Relaxed structures: HfB2

The outermost plane of Hf on both faces of a (11-20) film of HfB2 was replaced by Mg, Sc or Lu. The film has 15 atoms in its cell. They relaxed, at the in-plane lattice that an earlier step gave it.

A (11-20) film of HfB2, about 8 Å thick, relaxed in PBEsol:
15
Lattice="3.4473 0 0 0 5.4164 0 0 0 19.256" pbc="T T F"
Hf 0 2.708 6.435
B 1.724 0.866 6.561
B 1.724 4.55 6.561
Hf 0 0 8.008
B 1.724 1.816 8.042
B 1.724 3.6 8.042
B 1.724 0.904 9.628
Hf 0 2.708 9.628
B 1.724 4.513 9.628
Hf 0 0 11.248
B 1.724 1.816 11.214
B 1.724 3.6 11.214
B 1.724 0.866 12.695
B 1.724 4.55 12.695
Hf 0 2.708 12.82

A (11-20) film of HfB2, about 8 Å thick, with Mg for the outermost Hf, relaxed in PBEsol:
15
Lattice="3.4473 0 0 0 5.4164 0 0 0 19.385" pbc="T T F"
Mg 0 2.708 6.457
B 1.724 0.798 6.698
B 1.724 4.619 6.698
Hf 0 0 8.089
B 1.724 1.818 8.114
B 1.724 3.598 8.114
B 1.724 0.903 9.692
Hf 0 2.708 9.692
B 1.724 4.514 9.692
Hf 0 0 11.296
B 1.724 1.818 11.271
B 1.724 3.598 11.271
B 1.724 0.798 12.687
B 1.724 4.619 12.687
Mg 0 2.708 12.928

A (11-20) film of HfB2, about 8 Å thick, with Sc for the outermost Hf, relaxed in PBEsol:
15
Lattice="3.4473 0 0 0 5.4164 0 0 0 19.385" pbc="T T F"
Sc 0 2.708 6.45
B 1.724 0.826 6.678
B 1.724 4.59 6.678
Hf 0 0 8.104
B 1.724 1.821 8.102
B 1.724 3.596 8.102
B 1.724 0.909 9.692
Hf 0 2.708 9.692
B 1.724 4.507 9.692
Hf 0 0 11.281
B 1.724 1.821 11.283
B 1.724 3.596 11.283
B 1.724 0.826 12.707
B 1.724 4.59 12.707
Sc 0 2.708 12.935

A (11-20) film of HfB2, about 8 Å thick, with Lu for the outermost Hf, relaxed in PBEsol:
15
Lattice="3.4473 0 0 0 5.4164 0 0 0 19.385" pbc="T T F"
Lu 0 2.708 6.305
B 1.724 0.824 6.668
B 1.724 4.592 6.668
Hf 0 0 8.112
B 1.724 1.819 8.105
B 1.724 3.598 8.105
B 1.724 0.909 9.692
Hf 0 2.708 9.692
B 1.724 4.507 9.692
Hf 0 0 11.273
B 1.724 1.819 11.28
B 1.724 3.598 11.28
B 1.724 0.824 12.717
B 1.724 4.592 12.717
Lu 0 2.708 13.08
